Relaxed structures: BaTiO3

In BaTiO3, every Ba atom was replaced by Sr or Pb. Each began in the structure of BaTiO3, and the atoms and the lattice relaxed within its symmetry.

SrTiO3 (R3m), held on the lattice of BaTiO3, relaxed in PBE (VASP):
{"group": "R3m", "cell": {"a": 5.748, "c": 7.097}, "sites": [["O", "9b", 0.1688, 0.3375, 0.3114], ["Sr", "3a", 0, 0, 0.0187], ["Ti", "3a", 0, 0, 0.5181]]}
